Relaxed structures: ZnAl2O4

In ZnAl2O4, a fraction x of the Al atoms was replaced by In. Every composition used one cell of 14 atoms with 4 of these sites, and the atoms and the lattice relaxed.

ZnAl2O4 (Fd-3m), relaxed in vdW-DF (SIESTA):
{"group": "Fd-3m", "origin": 2, "cell": {"a": 8.265}, "sites": [["Al", "16d", 0, 0, 0.5], ["O", "32e", 0.0146, 0.0146, 0.7354], ["Zn", "8a", 0.125, 0.125, 0.125]]}

ZnAlInO4 (Imma), relaxed in r2SCAN+D4 (our DFT code):
{"group": "Imma", "cell": {"a": 5.886, "b": 6.104, "c": 8.553}, "sites": [["Al", "4c", 0.25, 0.25, 0.25], ["In", "4a", 0, 0, 0], ["O", "8h", 0, 0.0346, 0.2506], ["O", "8i", 0.2474, 0.25, 0.0269], ["Zn", "4e", 0, 0.25, 0.6235]]}

ZnAlInO4 (Imma), relaxed in vdW-DF (SIESTA):
{"group": "Imma", "cell": {"a": 6.07, "b": 6.285, "c": 8.801}, "sites": [["Al", "4d", 0.25, 0.25, 0.75], ["In", "4a", 0, 0, 0], ["O", "8h", 0, 0.0363, 0.7495], ["O", "8i", 0.2462, 0.25, 0.9722], ["Zn", "4e", 0, 0.25, 0.3775]]}

ZnIn2O4 (Fd-3m), relaxed in vdW-DF (SIESTA):
{"group": "Fd-3m", "origin": 2, "cell": {"a": 9.203}, "sites": [["In", "16d", 0, 0, 0.5], ["O", "32e", 0.0065, 0.0065, 0.7435], ["Zn", "8a", 0.125, 0.125, 0.125]]}
